Crystal record: CaPdAgSn2 (F222)

This crystal was derived from CaPdAgSi2 (I-4m2) by replacing Si by Sn, then rearranging the Pd and Ag atoms into a pattern of space group F222.

We optimised the atoms and lattice with plane-wave r2SCAN in VASP, keeping the symmetry. For comparison we relaxed it with PBEsol (VASP).

Computing times, on virtual CPUs of a shared Intel Xeon server
Method | k-points | One run
r2SCAN (VASP) | 6×6×6 | 5 min on 16 CPUs
PBEsol (VASP) | 6×6×6 | 3 min on 12 CPUs
One run is the wall time to compute the 15-atom cell from scratch, at fixed geometry with those k-points, plus any analysis of its bands, orbitals and charges, which differs between methods.

A machine-learned potential finds that this structure, once disturbed, distorts and gains at least 13 meV per atom. The density of states is a broadened average over interpolated bands, and can be 20% or more from the value at the Fermi level itself. The k-mesh alone changes the proportions of a cell here by 1.2%, so axial ratios and single lattice constants are uncertain by about that much.

The crystal is orthorhombic (F222). Its primitive cell in fractional coordinates:
a, b, c = 6.472, 6.473, 10.337 Å; α, β, γ = 81°, 108.24°, 119.99°
Sn 0.3552 0.7501 0.9993
Sn 0.708 0.7494 0.6667
Sn 0.0616 0.7501 0.3341
Sn 0.9586 0.2506 0.6667
Sn 0.2725 0.2499 0.3341
Sn 0.6441 0.2499 0.9993
Ca 0.0001 0 0.0001
Ca 0.3333 0 0.6667
Ca 0.6666 0 0.3332
Pd 0.9138 0.5 0.8276
Pd 0.2529 0.5 0.5058
Pd 0.0833 0.5 0.1667
Ag 0.5833 0.5 0.1667
Ag 0.4195 0.5 0.8389
Ag 0.7472 0.5 0.4944

Property | Method and value
Formation energy (eV/atom) | r2SCAN gives −0.470, PBEsol gives −0.480
Volume per atom (Å³) | r2SCAN gives 23.75, PBEsol gives 23.15
Density of states within 0.4 eV of E_F (states/eV per atom) | r2SCAN gives 0.43, PBEsol gives 0.45

It has no band gap in r2SCAN, and the states at the Fermi level are mainly Sn p and Pd d.

At 0 K, the machine-learned potential SevenNet-l3i5 finds it unstable, with imaginary vibration at the zone centre (down to 30i cm⁻¹). In r2SCAN another ordering, of space group C2, lies 13 meV/atom lower.